Relaxed structures: Sr2Sb

In Sr2Sb, one Sb atom in 10 was replaced by Ga, Sn or Pb. All runs used one cell of 30 atoms, in which the atoms and the lattice relaxed.

Sr2Sb (I4/mmm), relaxed in r2SCAN (our DFT code):
{"group": "I4/mmm", "cell": {"a": 5.051, "c": 17.797}, "sites": [["Sb", "4e", 0, 0, 0.3651], ["Sr", "4c", 0, 0.5, 0], ["Sr", "4e", 0, 0, 0.1777]]}

Sr2Sb (I4/mmm), relaxed in PBEsol (VASP):
{"group": "I4/mmm", "cell": {"a": 4.974, "c": 17.625}, "sites": [["Sb", "4e", 0, 0, 0.3652], ["Sr", "4c", 0, 0.5, 0], ["Sr", "4e", 0, 0, 0.1782]]}

Sr2Sb (I4/mmm), relaxed in LDA (our DFT code):
{"group": "I4/mmm", "cell": {"a": 4.885, "c": 17.396}, "sites": [["Sb", "4e", 0, 0, 0.3651], ["Sr", "4c", 0, 0.5, 0], ["Sr", "4e", 0, 0, 0.1782]]}

Sr2Sb (I4/mmm), relaxed in N12 (VASP):
{"group": "I4/mmm", "cell": {"a": 4.994, "c": 17.654}, "sites": [["Sb", "4e", 0, 0, 0.3644], ["Sr", "4c", 0, 0.5, 0], ["Sr", "4e", 0, 0, 0.1774]]}

Sr2Sb (I4/mmm), relaxed in B3PW91 (VASP):
{"group": "I4/mmm", "cell": {"a": 5.049, "c": 17.781}, "sites": [["Sb", "4e", 0, 0, 0.3648], ["Sr", "4c", 0, 0.5, 0], ["Sr", "4e", 0, 0, 0.1777]]}

Sr2Sb (I4/mmm), relaxed in HSE06 (our DFT code):
{"group": "I4/mmm", "cell": {"a": 5.057, "c": 17.788}, "sites": [["Sb", "4e", 0, 0, 0.365], ["Sr", "4c", 0, 0.5, 0], ["Sr", "4e", 0, 0, 0.1779]]}

Ga substituting for Sb in Sr2Sb (I4/mmm), 1 in 10, spin-polarized, relaxed in r2SCAN (our DFT code) (doubtful: the cells may be in different spin or electronic states, so their differences needn't come from the stated change):
{"group": "I4", "cell": {"a": 11.225, "c": 17.937}, "sites": [["Ga", "2a", 0, 0, 0.9725], ["Sb", "2a", 0, 0, 0.2374], ["Sb", "8c", 0.0973, 0.3003, 0.4656], ["Sb", "8c", 0.0994, 0.3017, 0.7331], ["Sr", "2a", 0, 0, 0.4229], ["Sr", "2a", 0, 0, 0.7801], ["Sr", "4b", 0, 0.5, 0.0982], ["Sr", "8c", 0.098, 0.8023, 0.1005], ["Sr", "8c", 0.099, 0.3, 0.2786], ["Sr", "8c", 0.0993, 0.2965, 0.9201], ["Sr", "8c", 0.1025, 0.8009, 0.5998]]}

Ga substituting for Sb in Sr2Sb (I4/mmm), 1 in 10, spin-polarized, relaxed in PBEsol (VASP) (doubtful):
{"group": "I4", "cell": {"a": 11.092, "c": 17.644}, "sites": [["Ga", "2a", 0, 0, 0.9715], ["Sb", "2a", 0, 0, 0.235], ["Sb", "8c", 0.0951, 0.2982, 0.4664], ["Sb", "8c", 0.1005, 0.3027, 0.7332], ["Sr", "2a", 0, 0, 0.4233], ["Sr", "2a", 0, 0, 0.7851], ["Sr", "4b", 0, 0.5, 0.0991], ["Sr", "8c", 0.0977, 0.2984, 0.2789], ["Sr", "8c", 0.0979, 0.8028, 0.0958], ["Sr", "8c", 0.0985, 0.2932, 0.9206], ["Sr", "8c", 0.1024, 0.8009, 0.6018]]}

Ga substituting for Sb in Sr2Sb (I4/mmm), 1 in 10, spin-polarized, relaxed in LDA (our DFT code) (doubtful):
{"group": "I4", "cell": {"a": 10.907, "c": 17.408}, "sites": [["Ga", "2a", 0, 0, 0.9703], ["Sb", "2a", 0, 0, 0.2358], ["Sb", "8c", 0.0946, 0.2984, 0.4664], ["Sb", "8c", 0.1001, 0.303, 0.7333], ["Sr", "2a", 0, 0, 0.4237], ["Sr", "2a", 0, 0, 0.7858], ["Sr", "4b", 0, 0.5, 0.0989], ["Sr", "8c", 0.0972, 0.2978, 0.2789], ["Sr", "8c", 0.0979, 0.8027, 0.0952], ["Sr", "8c", 0.0984, 0.2915, 0.9209], ["Sr", "8c", 0.1029, 0.8012, 0.6019]]}

Ga substituting for Sb in Sr2Sb (I4/mmm), 1 in 10, spin-polarized, relaxed in N12 (VASP) (doubtful):
{"group": "I4", "cell": {"a": 11.124, "c": 17.701}, "sites": [["Ga", "2a", 0, 0, 0.9729], ["Sb", "2a", 0, 0, 0.2359], ["Sb", "8c", 0.0946, 0.2984, 0.4656], ["Sb", "8c", 0.1004, 0.303, 0.7334], ["Sr", "2a", 0, 0, 0.4236], ["Sr", "2a", 0, 0, 0.7843], ["Sr", "4b", 0, 0.5, 0.0984], ["Sr", "8c", 0.0975, 0.2891, 0.9208], ["Sr", "8c", 0.0982, 0.8019, 0.0972], ["Sr", "8c", 0.0984, 0.2995, 0.2787], ["Sr", "8c", 0.1022, 0.8009, 0.6009]]}

Ga substituting for Sb in Sr2Sb (I4/mmm), 1 in 10, spin-polarized, relaxed in HSE06 (our DFT code) (doubtful: the cells may be in different spin or electronic states, so their differences needn't come from the stated change):
{"group": "I4", "cell": {"a": 11.282, "c": 17.879}, "sites": [["Ga", "2a", 0, 0, 0.7724], ["Sb", "2a", 0, 0, 0.0372], ["Sb", "8c", 0.0967, 0.2998, 0.2656], ["Sb", "8c", 0.0996, 0.3021, 0.533], ["Sr", "2a", 0, 0, 0.2233], ["Sr", "2a", 0, 0, 0.5803], ["Sr", "4b", 0, 0.5, 0.3986], ["Sr", "8c", 0.0982, 0.802, 0.9], ["Sr", "8c", 0.0986, 0.3001, 0.0789], ["Sr", "8c", 0.0989, 0.2965, 0.7202], ["Sr", "8c", 0.1026, 0.8008, 0.3997]]}

Sn substituting for Sb in Sr2Sb (I4/mmm), 1 in 10, spin-polarized, relaxed in r2SCAN (our DFT code) (doubtful: the cells may be in different spin or electronic states, so their differences needn't come from the stated change):
{"group": "I4", "cell": {"a": 11.258, "c": 17.892}, "sites": [["Sb", "2a", 0, 0, 0.2362], ["Sb", "8c", 0.0973, 0.2989, 0.4662], ["Sb", "8c", 0.0998, 0.3014, 0.7336], ["Sn", "2a", 0, 0, 0.9679], ["Sr", "2a", 0, 0, 0.4223], ["Sr", "2a", 0, 0, 0.7793], ["Sr", "4b", 0, 0.5, 0.098], ["Sr", "8c", 0.0985, 0.3005, 0.2787], ["Sr", "8c", 0.099, 0.8012, 0.1001], ["Sr", "8c", 0.0992, 0.295, 0.9207], ["Sr", "8c", 0.101, 0.8006, 0.6003]]}

Sn substituting for Sb in Sr2Sb (I4/mmm), 1 in 10, spin-polarized, relaxed in PBEsol (VASP):
{"group": "I4", "cell": {"a": 11.121, "c": 17.664}, "sites": [["Sb", "2a", 0, 0, 0.2359], ["Sb", "8c", 0.097, 0.2991, 0.4662], ["Sb", "8c", 0.1001, 0.3016, 0.7337], ["Sn", "2a", 0, 0, 0.9663], ["Sr", "2a", 0, 0, 0.4227], ["Sr", "2a", 0, 0, 0.7795], ["Sr", "4b", 0, 0.5, 0.0993], ["Sr", "8c", 0.0988, 0.2995, 0.2788], ["Sr", "8c", 0.0989, 0.2952, 0.9211], ["Sr", "8c", 0.0989, 0.801, 0.0989], ["Sr", "8c", 0.1013, 0.8003, 0.6006]]}

Sn substituting for Sb in Sr2Sb (I4/mmm), 1 in 10, spin-polarized, relaxed in LDA (our DFT code):
{"group": "I4", "cell": {"a": 10.932, "c": 17.441}, "sites": [["Sb", "2a", 0, 0, 0.236], ["Sb", "8c", 0.0972, 0.2991, 0.466], ["Sb", "8c", 0.1001, 0.3015, 0.734], ["Sn", "2a", 0, 0, 0.9661], ["Sr", "2a", 0, 0, 0.4228], ["Sr", "2a", 0, 0, 0.7795], ["Sr", "4b", 0, 0.5, 0.0993], ["Sr", "8c", 0.0989, 0.801, 0.0988], ["Sr", "8c", 0.0989, 0.2995, 0.2787], ["Sr", "8c", 0.099, 0.2956, 0.9213], ["Sr", "8c", 0.1014, 0.8003, 0.6006]]}

Sn substituting for Sb in Sr2Sb (I4/mmm), 1 in 10, spin-polarized, relaxed in N12 (VASP):
{"group": "I4", "cell": {"a": 11.153, "c": 17.711}, "sites": [["Sb", "2a", 0, 0, 0.2366], ["Sb", "8c", 0.0971, 0.2993, 0.4654], ["Sb", "8c", 0.1001, 0.3016, 0.7344], ["Sn", "2a", 0, 0, 0.9657], ["Sr", "2a", 0, 0, 0.4232], ["Sr", "2a", 0, 0, 0.7786], ["Sr", "4b", 0, 0.5, 0.0994], ["Sr", "8c", 0.0989, 0.2947, 0.9216], ["Sr", "8c", 0.099, 0.8007, 0.0993], ["Sr", "8c", 0.0995, 0.2998, 0.2783], ["Sr", "8c", 0.1012, 0.8004, 0.6003]]}

Pb substituting for Sb in Sr2Sb (I4/mmm), 1 in 10, spin-polarized, relaxed in r2SCAN (our DFT code) (doubtful):
{"group": "I4", "cell": {"a": 11.265, "c": 17.907}, "sites": [["Pb", "2a", 0, 0, 0.9677], ["Sb", "2a", 0, 0, 0.2363], ["Sb", "8c", 0.0972, 0.2988, 0.4661], ["Sb", "8c", 0.0997, 0.3015, 0.7335], ["Sr", "2a", 0, 0, 0.4224], ["Sr", "2a", 0, 0, 0.7788], ["Sr", "4b", 0, 0.5, 0.098], ["Sr", "8c", 0.0989, 0.3006, 0.2788], ["Sr", "8c", 0.0991, 0.8008, 0.1006], ["Sr", "8c", 0.0998, 0.2965, 0.9206], ["Sr", "8c", 0.101, 0.8006, 0.6002]]}

Pb substituting for Sb in Sr2Sb (I4/mmm), 1 in 10, spin-polarized, relaxed in PBEsol (VASP):
{"group": "I4", "cell": {"a": 11.13, "c": 17.677}, "sites": [["Pb", "2a", 0, 0, 0.7656], ["Sb", "2a", 0, 0, 0.036], ["Sb", "8c", 0.0969, 0.299, 0.2663], ["Sb", "8c", 0.1001, 0.3017, 0.5337], ["Sr", "2a", 0, 0, 0.2227], ["Sr", "2a", 0, 0, 0.5788], ["Sr", "4b", 0, 0.5, 0.3994], ["Sr", "8c", 0.0991, 0.8005, 0.8993], ["Sr", "8c", 0.0992, 0.2996, 0.0788], ["Sr", "8c", 0.0994, 0.2967, 0.721], ["Sr", "8c", 0.1013, 0.8004, 0.4005]]}

Pb substituting for Sb in Sr2Sb (I4/mmm), 1 in 10, spin-polarized, relaxed in LDA (our DFT code) (doubtful):
{"group": "I4", "cell": {"a": 10.939, "c": 17.453}, "sites": [["Pb", "2a", 0, 0, 0.9659], ["Sb", "2a", 0, 0, 0.2361], ["Sb", "8c", 0.0974, 0.299, 0.4658], ["Sb", "8c", 0.1002, 0.3017, 0.7339], ["Sr", "2a", 0, 0, 0.4226], ["Sr", "2a", 0, 0, 0.7788], ["Sr", "4b", 0, 0.5, 0.0993], ["Sr", "8c", 0.0992, 0.8009, 0.0996], ["Sr", "8c", 0.0994, 0.2973, 0.9213], ["Sr", "8c", 0.1003, 0.3003, 0.2788], ["Sr", "8c", 0.1008, 0.8005, 0.6001]]}

Pb substituting for Sb in Sr2Sb (I4/mmm), 1 in 10, spin-polarized, relaxed in N12 (VASP) (doubtful):
{"group": "I4", "cell": {"a": 11.168, "c": 17.736}, "sites": [["Pb", "2a", 0, 0, 0.9649], ["Sb", "2a", 0, 0, 0.2367], ["Sb", "8c", 0.0967, 0.299, 0.4654], ["Sb", "8c", 0.1, 0.3017, 0.7343], ["Sr", "2a", 0, 0, 0.423], ["Sr", "2a", 0, 0, 0.7772], ["Sr", "4b", 0, 0.5, 0.0996], ["Sr", "8c", 0.0992, 0.8, 0.1001], ["Sr", "8c", 0.0996, 0.2975, 0.9215], ["Sr", "8c", 0.1007, 0.3002, 0.2784], ["Sr", "8c", 0.1012, 0.8003, 0.6001]]}
